Relaxed structures from a DFT study of a vacancy on N's site in GaN (P63mc)

They can include metastable forms, forms that only their symmetry keeps from distorting, and reference structures, such as a clean host or a free molecule. Many lattices were held, and may come from another functional.

A supercell with the defect (36 Ga and 35 N atoms, charge +1), relaxed in r2SCAN:
71
Lattice="9.567 0 0 4.7835 8.2853 0 0 0 10.3854" pbc="T T T"
N 3.174 1.842 1.954
N 6.387 1.843 1.954
N 4.781 4.6 1.953
N 7.972 4.588 1.954
N 11.156 4.588 1.954
N 6.366 7.371 1.954
N 9.564 7.362 1.954
N 12.762 7.371 1.954
Ga 1.601 0.913 2.601
Ga 4.781 0.911 2.603
Ga 7.96 0.912 2.601
Ga 3.192 3.683 2.604
Ga 6.369 3.683 2.604
Ga 9.564 3.691 2.601
Ga 4.781 6.435 2.604
Ga 7.976 6.446 2.603
Ga 11.152 6.445 2.603
N 1.588 0.928 4.542
N 7.985 0.928 4.542
N 9.57 3.674 4.542
N 4.786 0.923 4.552
N 3.192 3.685 4.553
N 6.38 3.685 4.553
N 4.786 6.445 4.553
N 7.975 6.446 4.552
N 11.164 6.446 4.552
Ga 3.195 1.849 5.193
Ga 6.377 1.848 5.194
Ga 9.57 1.844 5.207
Ga 4.786 4.605 5.197
Ga 7.969 4.606 5.194
Ga 11.17 4.606 5.194
Ga 6.378 7.362 5.194
Ga 9.569 7.367 5.198
Ga 12.761 7.362 5.194
N 3.183 1.837 7.149
N 6.378 1.837 7.15
N 4.781 4.6 7.149
N 7.973 4.599 7.149
N 11.156 4.599 7.15
N 6.375 7.365 7.15
N 12.753 7.366 7.149
N 9.564 1.839 7.158
N 9.564 7.362 7.151
Ga 1.594 0.917 7.785
Ga 4.78 0.917 7.787
Ga 7.968 0.917 7.785
Ga 3.187 3.681 7.786
Ga 6.374 3.681 7.786
Ga 9.564 3.682 7.785
Ga 4.781 6.441 7.786
Ga 7.971 6.442 7.787
Ga 11.157 6.443 7.787
N 4.786 0.923 9.746
N 3.192 3.684 9.743
N 6.381 3.685 9.743
N 4.786 6.446 9.744
N 7.975 6.446 9.746
N 11.164 6.446 9.746
N 1.595 0.924 9.764
N 7.978 0.924 9.764
N 9.57 3.682 9.764
Ga 9.57 1.844 10.338
Ga 3.199 1.85 10.38
Ga 6.373 1.85 10.38
Ga 4.786 4.605 10.38
Ga 7.966 4.609 10.38
Ga 11.173 4.609 10.38
Ga 6.379 7.357 10.38
Ga 9.569 7.367 10.382
Ga 12.76 7.358 10.38

A supercell with the defect (96 Ga and 95 N atoms, charge +1), relaxed in r2SCAN:
191
Lattice="12.756 0 0 6.378 11.047 0 0 0 15.5782" pbc="T T T"
N 3.17 1.845 1.953
N 6.378 1.842 1.955
N 9.586 1.845 1.953
N 4.782 4.602 1.954
N 7.974 4.602 1.954
N 11.168 4.586 1.954
N 14.345 4.585 1.953
N 6.378 7.366 1.954
N 9.566 7.364 1.955
N 12.756 7.362 1.955
N 15.945 7.364 1.955
N 7.961 10.14 1.954
N 11.159 10.127 1.955
N 14.352 10.127 1.955
N 17.552 10.14 1.953
Ga 1.601 0.917 2.601
Ga 4.785 0.915 2.599
Ga 7.971 0.916 2.599
Ga 11.159 0.919 2.599
Ga 3.196 3.686 2.602
Ga 6.378 3.684 2.599
Ga 9.561 3.687 2.601
Ga 12.756 3.691 2.602
Ga 4.785 6.443 2.598
Ga 7.972 6.443 2.598
Ga 11.163 6.448 2.599
Ga 14.347 6.448 2.599
Ga 6.379 9.198 2.602
Ga 9.571 9.205 2.599
Ga 12.756 9.205 2.597
Ga 15.94 9.206 2.599
N 1.584 0.927 4.541
N 11.173 0.927 4.54
N 12.756 3.67 4.541
N 4.781 0.921 4.55
N 7.976 0.921 4.55
N 3.191 3.683 4.551
N 6.379 3.683 4.552
N 9.567 3.683 4.551
N 4.784 6.444 4.552
N 7.973 6.444 4.552
N 11.163 6.442 4.55
N 14.35 6.442 4.55
N 6.379 9.205 4.551
N 9.566 9.208 4.551
N 12.757 9.206 4.551
N 15.948 9.208 4.55
Ga 3.194 1.846 5.195
Ga 6.379 1.843 5.195
Ga 9.564 1.846 5.194
Ga 12.756 1.841 5.212
Ga 4.787 4.605 5.197
Ga 7.971 4.605 5.197
Ga 11.156 4.604 5.194
Ga 14.357 4.604 5.195
Ga 6.379 7.362 5.197
Ga 9.567 7.364 5.195
Ga 12.757 7.366 5.196
Ga 15.947 7.364 5.195
Ga 7.971 10.12 5.195
Ga 11.163 10.126 5.196
Ga 14.351 10.126 5.196
Ga 17.543 10.121 5.194
N 3.185 1.839 7.146
N 6.377 1.84 7.148
N 9.569 1.839 7.146
N 4.782 4.601 7.15
N 7.973 4.601 7.15
N 11.163 4.6 7.146
N 14.347 4.6 7.146
N 6.377 7.365 7.15
N 9.567 7.364 7.148
N 12.755 7.363 7.149
N 15.944 7.364 7.148
N 7.971 10.129 7.146
N 11.16 10.126 7.149
N 14.35 10.126 7.149
N 17.539 10.129 7.146
N 12.755 1.84 7.155
Ga 1.595 0.919 7.796
Ga 4.783 0.919 7.79
Ga 7.972 0.919 7.79
Ga 11.159 0.919 7.796
Ga 3.188 3.681 7.791
Ga 6.377 3.681 7.791
Ga 9.567 3.681 7.791
Ga 12.755 3.683 7.796
Ga 4.782 6.443 7.791
Ga 7.972 6.443 7.791
Ga 11.161 6.444 7.79
Ga 14.349 6.444 7.79
Ga 6.377 9.205 7.791
Ga 9.567 9.205 7.79
Ga 12.755 9.205 7.79
Ga 15.944 9.205 7.79
N 4.783 0.922 9.746
N 7.974 0.922 9.746
N 3.188 3.682 9.747
N 6.378 3.683 9.746
N 9.569 3.682 9.747
N 4.784 6.445 9.746
N 7.973 6.445 9.746
N 11.162 6.444 9.746
N 14.351 6.443 9.746
N 6.379 9.207 9.747
N 9.567 9.207 9.746
N 12.756 9.206 9.746
N 15.946 9.207 9.746
N 1.595 0.921 9.751
N 11.162 0.921 9.751
N 12.756 3.683 9.751
Ga 3.191 1.842 10.387
Ga 6.378 1.842 10.384
Ga 9.566 1.842 10.386
Ga 12.756 1.842 10.386
Ga 4.784 4.604 10.383
Ga 7.972 4.604 10.383
Ga 11.161 4.604 10.387
Ga 14.352 4.604 10.387
Ga 6.378 7.364 10.383
Ga 9.567 7.365 10.384
Ga 12.756 7.365 10.385
Ga 15.946 7.365 10.384
Ga 7.973 10.126 10.387
Ga 11.162 10.127 10.385
Ga 14.351 10.127 10.384
Ga 17.54 10.126 10.386
N 3.186 1.84 12.348
N 6.377 1.84 12.342
N 9.567 1.84 12.348
N 4.782 4.602 12.341
N 7.971 4.602 12.341
N 11.161 4.602 12.348
N 14.348 4.602 12.348
N 6.377 7.364 12.341
N 9.566 7.364 12.342
N 12.755 7.364 12.343
N 15.944 7.364 12.342
N 7.971 10.127 12.348
N 11.16 10.126 12.343
N 14.35 10.126 12.343
N 17.538 10.127 12.348
N 12.755 1.841 12.351
Ga 1.594 0.919 12.974
Ga 4.784 0.919 12.979
Ga 7.969 0.919 12.979
Ga 11.159 0.919 12.973
Ga 3.191 3.684 12.979
Ga 6.377 3.682 12.978
Ga 9.563 3.684 12.979
Ga 12.754 3.683 12.974
Ga 4.782 6.444 12.978
Ga 7.971 6.444 12.978
Ga 11.16 6.446 12.98
Ga 14.349 6.446 12.979
Ga 6.377 9.202 12.979
Ga 9.568 9.204 12.98
Ga 12.755 9.206 12.979
Ga 15.942 9.204 12.979
N 4.782 0.921 14.94
N 7.974 0.921 14.94
N 3.19 3.684 14.938
N 6.379 3.683 14.937
N 9.567 3.684 14.938
N 4.784 6.445 14.937
N 7.973 6.445 14.937
N 11.163 6.444 14.94
N 14.35 6.444 14.94
N 6.379 9.205 14.938
N 9.567 9.208 14.94
N 12.757 9.207 14.938
N 15.946 9.208 14.94
N 1.591 0.923 14.957
N 11.165 0.923 14.955
N 12.756 3.679 14.958
Ga 12.756 1.841 15.531
Ga 3.198 1.848 15.572
Ga 6.379 1.844 15.574
Ga 9.559 1.848 15.572
Ga 4.787 4.606 15.574
Ga 7.97 4.606 15.574
Ga 11.152 4.608 15.574
Ga 14.36 4.608 15.572
Ga 6.379 7.361 15.575
Ga 9.566 7.365 15.576
Ga 12.757 7.367 15.575
Ga 15.947 7.365 15.574
Ga 7.972 10.117 15.574
Ga 11.163 10.127 15.576
Ga 14.35 10.127 15.576
Ga 17.541 10.117 15.573

A supercell with the defect (36 Ga and 35 N atoms, charge +1), relaxed in HSE06 with r2SCAN's correction to the forces for the k-mesh:
71
Lattice="9.5511 0 0 4.7755 8.2715 0 0 0 10.3603" pbc="T T T"
N 6.378 1.84 1.95
N 11.137 4.58 1.95
N 6.355 7.358 1.95
N 3.168 1.839 1.95
N 4.772 4.593 1.95
N 7.959 4.581 1.951
N 9.548 7.35 1.951
N 12.742 7.359 1.95
Ga 1.607 0.906 2.598
Ga 4.773 0.91 2.595
Ga 7.939 0.907 2.598
Ga 3.186 3.677 2.597
Ga 6.359 3.677 2.597
Ga 9.548 3.695 2.598
Ga 4.773 6.425 2.597
Ga 7.962 6.435 2.595
Ga 11.134 6.435 2.595
N 1.586 0.926 4.532
N 4.778 0.922 4.541
N 7.971 0.927 4.532
N 3.187 3.679 4.543
N 6.369 3.679 4.543
N 9.554 3.668 4.532
N 4.778 6.435 4.543
N 7.962 6.436 4.541
N 11.146 6.436 4.541
Ga 3.19 1.845 5.181
Ga 6.366 1.845 5.181
Ga 9.554 1.84 5.191
Ga 4.778 4.597 5.184
Ga 7.955 4.598 5.181
Ga 11.152 4.598 5.181
Ga 6.367 7.349 5.181
Ga 12.739 7.349 5.181
Ga 9.553 7.355 5.185
N 3.179 1.834 7.133
N 6.367 1.834 7.133
N 9.548 1.836 7.141
N 4.773 4.593 7.133
N 7.959 4.592 7.133
N 11.138 4.592 7.133
N 9.548 7.35 7.134
N 6.365 7.353 7.133
N 12.732 7.353 7.133
Ga 1.592 0.915 7.763
Ga 4.773 0.915 7.768
Ga 7.954 0.915 7.763
Ga 3.182 3.675 7.767
Ga 6.364 3.675 7.767
Ga 9.548 3.678 7.763
Ga 4.773 6.43 7.767
Ga 7.958 6.432 7.767
Ga 11.139 6.432 7.768
N 1.592 0.923 9.741
N 4.778 0.922 9.724
N 7.965 0.923 9.741
N 3.186 3.678 9.721
N 6.37 3.679 9.721
N 9.554 3.675 9.741
N 4.778 6.436 9.721
N 7.961 6.435 9.724
N 11.146 6.435 9.725
Ga 9.553 1.84 10.298
Ga 3.193 1.847 10.355
Ga 6.363 1.847 10.354
Ga 4.778 4.597 10.355
Ga 7.952 4.6 10.354
Ga 11.154 4.6 10.354
Ga 6.367 7.345 10.354
Ga 12.739 7.345 10.354
Ga 9.553 7.355 10.356

A supercell with the defect (36 Ga and 35 N atoms, charge +1), relaxed in PBEsol with r2SCAN's correction to the forces for the k-mesh:
71
Lattice="9.5416 0 0 4.7708 8.2633 0 0 0 10.3637" pbc="T T T"
N 3.165 1.838 1.949
N 6.37 1.838 1.948
N 4.768 4.588 1.948
N 7.95 4.576 1.949
N 11.127 4.575 1.948
N 9.539 7.342 1.949
N 6.349 7.35 1.949
N 12.729 7.35 1.949
Ga 1.596 0.91 2.595
Ga 4.768 0.908 2.598
Ga 7.939 0.91 2.595
Ga 3.183 3.674 2.599
Ga 6.352 3.674 2.599
Ga 9.538 3.681 2.595
Ga 4.768 6.418 2.599
Ga 7.954 6.428 2.598
Ga 11.122 6.428 2.598
N 1.583 0.926 4.53
N 4.774 0.921 4.542
N 7.964 0.926 4.53
N 3.184 3.676 4.543
N 6.363 3.676 4.543
N 9.545 3.664 4.53
N 4.774 6.429 4.543
N 7.954 6.429 4.542
N 11.135 6.43 4.542
Ga 3.186 1.844 5.183
Ga 6.361 1.844 5.183
Ga 9.544 1.839 5.196
Ga 4.773 4.593 5.187
Ga 7.949 4.593 5.183
Ga 11.14 4.593 5.183
Ga 6.361 7.343 5.183
Ga 9.544 7.348 5.188
Ga 12.728 7.343 5.183
N 3.174 1.831 7.134
N 6.361 1.831 7.134
N 9.538 1.834 7.142
N 4.768 4.588 7.134
N 7.952 4.586 7.134
N 11.125 4.586 7.134
N 6.358 7.346 7.134
N 9.539 7.342 7.135
N 12.719 7.346 7.134
Ga 1.588 0.915 7.771
Ga 4.768 0.914 7.77
Ga 7.948 0.915 7.771
Ga 3.178 3.671 7.77
Ga 6.357 3.671 7.77
Ga 9.538 3.671 7.771
Ga 4.768 6.424 7.77
Ga 7.95 6.425 7.77
Ga 11.128 6.426 7.77
N 1.59 0.923 9.746
N 4.774 0.921 9.725
N 7.958 0.923 9.746
N 3.184 3.675 9.722
N 6.364 3.676 9.722
N 9.545 3.671 9.746
N 4.774 6.429 9.722
N 7.954 6.43 9.725
N 11.135 6.429 9.725
Ga 9.544 1.839 10.33
Ga 3.19 1.845 10.359
Ga 6.356 1.846 10.358
Ga 4.773 4.593 10.358
Ga 7.945 4.597 10.359
Ga 11.144 4.596 10.358
Ga 6.362 7.338 10.358
Ga 9.544 7.348 10.359
Ga 12.727 7.338 10.359
